Relaxed structures: HfZrO4

Films of HfZrO4 with (001) faces were cut to different thicknesses. Each has the bulk's composition, and bare surfaces. Indices refer to the conventional cell of the ordered crystal (P21). The in-plane lattice was held at the bulk's, and all atoms relaxed.

The (001) surface of HfZrO4 (P21), 5.3 Å film, relaxed in PBE (Quantum ESPRESSO):
12
Lattice="5.1632 0 0 0 5.2168 0 0 0 17.8438" pbc="T T F"
O 4.828 3.145 6.627
Zr 1.475 2.543 6.897
O 2.949 1.323 7.649
O 2.42 4.007 7.711
O 0.675 1.781 8.573
Hf 4.062 2.852 8.609
Hf 1.999 0.243 9.235
O 0.222 4.389 9.271
O 3.641 1.399 10.133
O 3.112 3.932 10.195
Zr 4.585 5.151 10.946
O 1.233 0.537 11.217

The (001) surface of HfZrO4 (P21), 10.6 Å film, relaxed in PBE (Quantum ESPRESSO):
24
Lattice="5.1632 0 0 0 5.2168 0 0 0 23.1197" pbc="T T F"
O 4.826 3.181 6.66
Zr 1.472 2.533 6.881
O 2.916 1.296 7.618
O 2.419 3.955 7.773
O 0.614 1.701 8.494
Hf 4.079 2.851 8.649
Hf 1.931 0.235 9.189
O 0.155 4.349 9.384
O 3.499 1.396 10.159
O 2.985 3.909 10.328
O 1.171 0.881 11.07
Zr 4.594 5.015 11.316
Zr 2.364 2.406 11.803
O 0.624 3.489 12.049
O 3.973 1.301 12.792
O 3.459 4.005 12.961
O 1.64 1.741 13.736
Hf 5.027 2.843 13.931
Hf 2.879 0.243 14.471
O 1.181 4.31 14.625
O 4.539 1.347 15.347
O 4.042 3.904 15.502
Zr 0.323 5.141 16.238
O 2.132 0.572 16.459

The (001) surface of HfZrO4 (P21), 15.8 Å film, relaxed in PBE (Quantum ESPRESSO):
36
Lattice="5.1632 0 0 0 5.2168 0 0 0 28.3955" pbc="T T F"
O 4.83 3.181 6.662
Zr 1.476 2.528 6.879
O 2.916 1.288 7.611
O 2.423 3.945 7.783
O 0.612 1.688 8.485
Hf 4.083 2.847 8.65
Hf 1.932 0.232 9.187
O 0.159 4.336 9.393
O 3.495 1.397 10.15
O 2.987 3.915 10.344
O 1.164 0.883 11.062
Zr 4.599 5.005 11.333
Zr 2.365 2.404 11.792
O 0.622 3.492 12.073
O 3.944 1.277 12.783
O 3.46 3.966 13
O 1.601 1.727 13.699
Hf 5.048 2.843 13.978
Hf 2.808 0.235 14.418
O 1.092 4.335 14.696
O 4.395 1.358 15.395
O 3.911 3.885 15.613
O 2.071 0.883 16.322
Zr 0.327 5.012 16.604
Zr 3.256 2.397 17.063
O 1.528 3.492 17.333
O 4.868 1.306 18.052
O 4.36 4.005 18.246
O 2.533 1.727 19.003
Hf 0.761 2.84 19.208
Hf 3.772 0.239 19.746
O 2.08 4.296 19.911
O 0.27 1.336 20.613
O 4.94 3.896 20.784
Zr 1.217 5.136 21.516
O 3.025 0.572 21.733
